Relaxed structures: HgCd3S2Se2

Biaxial strain was applied to HgCd3S2Se2 in the (0001) plane. Positive strain is tensile. Indices refer to the conventional cell of the ordered crystal (P3m1). The atoms and the rest of the lattice relaxed, so that the only stress is the imposed one.

HgCd3S2Se2 (P3m1), relaxed in r2SCAN (VASP):
{"group": "P3m1", "cell": {"a": 4.263, "c": 13.895}, "sites": [["Cd", "1b", "1/3", "2/3", 0.0099], ["Cd", "1b", "1/3", "2/3", 0.4913], ["Cd", "1c", "2/3", "1/3", 0.75], ["Hg", "1a", 0, 0, 0.2498], ["S", "1a", 0, 0, 0.0642], ["S", "1b", "1/3", "2/3", 0.3079], ["Se", "1b", "1/3", "2/3", 0.8182], ["Se", "1c", "2/3", "1/3", 0.5589]]}

HgCd3S2Se2 (P3m1), -1% biaxial strain in the (0001) plane, relaxed in r2SCAN (VASP):
{"group": "P3m1", "cell": {"a": 4.22, "c": 14.026}, "sites": [["Cd", "1b", "1/3", "2/3", 0.0087], ["Cd", "1b", "1/3", "2/3", 0.4902], ["Cd", "1c", "2/3", "1/3", 0.7489], ["Hg", "1a", 0, 0, 0.2485], ["S", "1a", 0, 0, 0.0653], ["S", "1b", "1/3", "2/3", 0.309], ["Se", "1b", "1/3", "2/3", 0.8192], ["Se", "1c", "2/3", "1/3", 0.5601]]}

HgCd3S2Se2 (P3m1), -1% biaxial strain in the (0001) plane, relaxed in PBEsol (VASP):
{"group": "P3m1", "cell": {"a": 4.183, "c": 13.92}, "sites": [["Cd", "1b", "1/3", "2/3", 0.0089], ["Cd", "1b", "1/3", "2/3", 0.4898], ["Cd", "1c", "2/3", "1/3", 0.7488], ["Hg", "1a", 0, 0, 0.2487], ["S", "1a", 0, 0, 0.0655], ["S", "1b", "1/3", "2/3", 0.3088], ["Se", "1b", "1/3", "2/3", 0.8194], ["Se", "1c", "2/3", "1/3", 0.5601]]}

HgCd3S2Se2 (P3m1), +1% biaxial strain in the (0001) plane, relaxed in r2SCAN (VASP):
{"group": "P3m1", "cell": {"a": 4.305, "c": 13.769}, "sites": [["Cd", "1b", "1/3", "2/3", 0.011], ["Cd", "1b", "1/3", "2/3", 0.4923], ["Cd", "1c", "2/3", "1/3", 0.751], ["Hg", "1a", 0, 0, 0.2509], ["S", "1a", 0, 0, 0.0631], ["S", "1b", "1/3", "2/3", 0.3068], ["Se", "1b", "1/3", "2/3", 0.8171], ["Se", "1c", "2/3", "1/3", 0.5577]]}

HgCd3S2Se2 (P3m1), +2% biaxial strain in the (0001) plane, relaxed in r2SCAN (VASP):
{"group": "P3m1", "cell": {"a": 4.348, "c": 13.641}, "sites": [["Cd", "1b", "1/3", "2/3", 0.0121], ["Cd", "1b", "1/3", "2/3", 0.4934], ["Cd", "1c", "2/3", "1/3", 0.7521], ["Hg", "1a", 0, 0, 0.2519], ["S", "1a", 0, 0, 0.0621], ["S", "1b", "1/3", "2/3", 0.3058], ["Se", "1b", "1/3", "2/3", 0.8161], ["Se", "1c", "2/3", "1/3", 0.5566]]}

HgCd3S2Se2 (P3m1), +2% biaxial strain in the (0001) plane, other dimensions held, relaxed in r2SCAN (VASP):
{"group": "P3m1", "cell": {"a": 4.348, "c": 13.899}, "sites": [["Cd", "1b", "1/3", "2/3", 0.0107], ["Cd", "1b", "1/3", "2/3", 0.4925], ["Cd", "1c", "2/3", "1/3", 0.751], ["Hg", "1a", 0, 0, 0.2507], ["S", "1a", 0, 0, 0.0633], ["S", "1b", "1/3", "2/3", 0.3072], ["Se", "1b", "1/3", "2/3", 0.8169], ["Se", "1c", "2/3", "1/3", 0.5577]]}

HgCd3S2Se2 (P3m1), +2% biaxial strain in the (0001) plane, other dimensions held, relaxed in PBEsol (VASP):
{"group": "P3m1", "cell": {"a": 4.31, "c": 13.794}, "sites": [["Cd", "1b", "1/3", "2/3", 0.0107], ["Cd", "1b", "1/3", "2/3", 0.4921], ["Cd", "1c", "2/3", "1/3", 0.7509], ["Hg", "1a", 0, 0, 0.2509], ["S", "1a", 0, 0, 0.0636], ["S", "1b", "1/3", "2/3", 0.307], ["Se", "1b", "1/3", "2/3", 0.8171], ["Se", "1c", "2/3", "1/3", 0.5578]]}
